Relaxed structures: TaPSe

In TaPSe, a fraction x of the Se atoms was replaced by Te. Every composition used one cell of 12 atoms with 4 of these sites, and the atoms and the lattice relaxed.

TaPSe (Immm), relaxed in r2SCAN (our DFT code):
{"group": "Immm", "cell": {"a": 3.496, "b": 4.877, "c": 12.303}, "sites": [["P", "4g", 0, 0.2412, 0], ["Se", "4j", 0, 0.5, 0.2879], ["Ta", "4i", 0, 0, 0.3836]]}

TaPSe (started in Immm), relaxed in SG4 (VASP):
{"group": "C2/m", "cell": {"a": 5.906, "b": 12.312, "c": 3.405, "beta": 125.18}, "sites": [["P", "4i", 0.2358, 0, 0.2359], ["Se", "4h", 0, 0.211, 0.5], ["Ta", "4g", 0, 0.3835, 0]]}

Ta4P4TeSe3 (C2), relaxed in PBEsol (our DFT code) (doubtful: it relaxed to a cell whose proportions differ from the given one's by over 8%):
{"group": "C2", "cell": {"a": 5.989, "b": 12.487, "c": 5.988, "beta": 110.1}, "sites": [["P", "4c", 0.1305, 0.2513, 0.3658], ["P", "4c", 0.1305, 0.7484, 0.8727], ["Se", "2a", 0, 0.038, 0], ["Se", "2b", 0, 0.5391, 0.5], ["Se", "2b", 0, 0.9614, 0.5], ["Ta", "4c", 0.2421, 0.1365, 0.7439], ["Ta", "4c", 0.2432, 0.865, 0.2586], ["Te", "2a", 0, 0.4592, 0]]}

Ta4P4TeSe3 (C2), relaxed in SG4 (VASP):
{"group": "C2", "cell": {"a": 5.965, "b": 12.502, "c": 5.965, "beta": 110.29}, "sites": [["P", "4c", 0.1314, 0.7514, 0.8647], ["P", "4c", 0.1318, 0.2484, 0.372], ["Se", "2a", 0, 0.0395, 0], ["Se", "2a", 0, 0.461, 0], ["Se", "2b", 0, 0.5385, 0.5], ["Ta", "4c", 0.2425, 0.6365, 0.2437], ["Ta", "4c", 0.2433, 0.3648, 0.7583], ["Te", "2b", 0, 0.9588, 0.5]]}

Ta4P4TeSe3 (C2), relaxed in HSE06 (our DFT code):
{"group": "C2", "cell": {"a": 6.012, "b": 12.479, "c": 6.01, "beta": 109.21}, "sites": [["P", "4c", 0.1314, 0.7511, 0.8653], ["P", "4c", 0.1315, 0.2485, 0.3717], ["Se", "2a", 0, 0.0382, 0], ["Se", "2a", 0, 0.4623, 0], ["Se", "2b", 0, 0.5369, 0.5], ["Ta", "4c", 0.2432, 0.6367, 0.2442], ["Ta", "4c", 0.2434, 0.3645, 0.7583], ["Te", "2b", 0, 0.9609, 0.5]]}

Ta2P2TeSe (C2), relaxed in r2SCAN (our DFT code):
{"group": "C2", "cell": {"a": 6.163, "b": 12.674, "c": 3.504, "beta": 124.64}, "sites": [["P", "4c", 0.2499, 0.5002, 0.7499], ["Se", "2b", 0, 0.2121, 0.5], ["Ta", "2a", 0, 0.3862, 0], ["Ta", "2a", 0, 0.611, 0], ["Te", "2b", 0, 0.7904, 0.5]]}

Ta2P2TeSe (started in C2), relaxed in PBEsol (our DFT code) (doubtful: it relaxed to a cell whose proportions differ from the given one's by over 8%):
{"group": "Imm2", "cell": {"a": 3.427, "b": 4.985, "c": 12.708}, "sites": [["P", "4d", 0, 0.2406, 0.9997], ["Se", "2b", 0, 0.5, 0.2887], ["Ta", "2a", 0, 0, 0.3895], ["Ta", "2a", 0, 0, 0.613], ["Te", "2b", 0, 0.5, 0.7093]]}

Ta2P2TeSe (started in C2), relaxed in SG4 (VASP):
{"group": "Imm2", "cell": {"a": 3.404, "b": 4.962, "c": 12.731}, "sites": [["P", "4d", 0, 0.2372, 0.0003], ["Se", "2b", 0, 0.5, 0.7112], ["Ta", "2a", 0, 0, 0.3872], ["Ta", "2a", 0, 0, 0.6103], ["Te", "2b", 0, 0.5, 0.2907]]}

Ta2P2TeSe (C2), relaxed in HSE06 (our DFT code):
{"group": "C2", "cell": {"a": 6.064, "b": 12.714, "c": 3.475, "beta": 124.95}, "sites": [["P", "4c", 0.2385, 0.0004, 0.2387], ["Se", "2b", 0, 0.2122, 0.5], ["Ta", "2a", 0, 0.3876, 0], ["Ta", "2a", 0, 0.6103, 0], ["Te", "2b", 0, 0.7892, 0.5]]}

Ta4P4Te3Se (C2), relaxed in PBEsol (our DFT code) (doubtful: it relaxed to a cell whose proportions differ from the given one's by over 8%):
{"group": "C2", "cell": {"a": 6.122, "b": 12.819, "c": 6.118, "beta": 111.51}, "sites": [["P", "4c", 0.1277, 0.2484, 0.3685], ["P", "4c", 0.1284, 0.7513, 0.8752], ["Se", "2b", 0, 0.5397, 0.5], ["Ta", "4c", 0.2431, 0.3609, 0.7449], ["Ta", "4c", 0.2435, 0.6401, 0.2577], ["Te", "2a", 0, 0.042, 0], ["Te", "2a", 0, 0.4591, 0], ["Te", "2b", 0, 0.9577, 0.5]]}

Ta4P4Te3Se (C2), relaxed in SG4 (VASP):
{"group": "C2", "cell": {"a": 6.096, "b": 12.825, "c": 6.092, "beta": 111.69}, "sites": [["P", "4c", 0.1289, 0.2484, 0.367], ["P", "4c", 0.1297, 0.7513, 0.8741], ["Se", "2b", 0, 0.5401, 0.5], ["Ta", "4c", 0.2431, 0.3608, 0.7447], ["Ta", "4c", 0.2437, 0.6402, 0.2577], ["Te", "2a", 0, 0.0423, 0], ["Te", "2a", 0, 0.4587, 0], ["Te", "2b", 0, 0.9574, 0.5]]}

Ta4P4Te3Se (C2), relaxed in HSE06 (our DFT code):
{"group": "C2", "cell": {"a": 6.152, "b": 12.813, "c": 6.15, "beta": 110.91}, "sites": [["P", "4c", 0.1272, 0.7486, 0.8693], ["P", "4c", 0.1278, 0.2511, 0.3753], ["Se", "2a", 0, 0.0392, 0], ["Ta", "4c", 0.2436, 0.8608, 0.2457], ["Ta", "4c", 0.2436, 0.1402, 0.7579], ["Te", "2a", 0, 0.4586, 0], ["Te", "2b", 0, 0.541, 0.5], ["Te", "2b", 0, 0.96, 0.5]]}

TaPTe (C2/m), relaxed in r2SCAN (our DFT code):
{"group": "C2/m", "cell": {"a": 6.282, "b": 12.99, "c": 3.533, "beta": 124.22}, "sites": [["P", "4i", 0.2447, 0.5, 0.7444], ["Ta", "4g", 0, 0.391, 0], ["Te", "4h", 0, 0.2084, 0.5]]}

TaPTe (C2/m), relaxed in PBEsol (our DFT code) (doubtful: it relaxed to a cell whose proportions differ from the given one's by over 8%):
{"group": "C2/m", "cell": {"a": 6.183, "b": 12.976, "c": 3.448, "beta": 123.88}, "sites": [["P", "4i", 0.2463, 0, 0.2464], ["Ta", "4g", 0, 0.3913, 0], ["Te", "4h", 0, 0.2075, 0.5]]}

TaPTe (started in C2/m), relaxed in SG4 (VASP):
{"group": "Immm", "cell": {"a": 3.421, "b": 5.124, "c": 12.978}, "sites": [["P", "4g", 0, 0.2437, 0], ["Ta", "4i", 0, 0, 0.3913], ["Te", "4j", 0, 0.5, 0.293]]}

TaPTe (C2/m), relaxed in HSE06 (our DFT code):
{"group": "C2/m", "cell": {"a": 6.214, "b": 12.979, "c": 3.492, "beta": 124.19}, "sites": [["P", "4i", 0.2477, 0, 0.2477], ["Ta", "4g", 0, 0.3914, 0], ["Te", "4h", 0, 0.2085, 0.5]]}
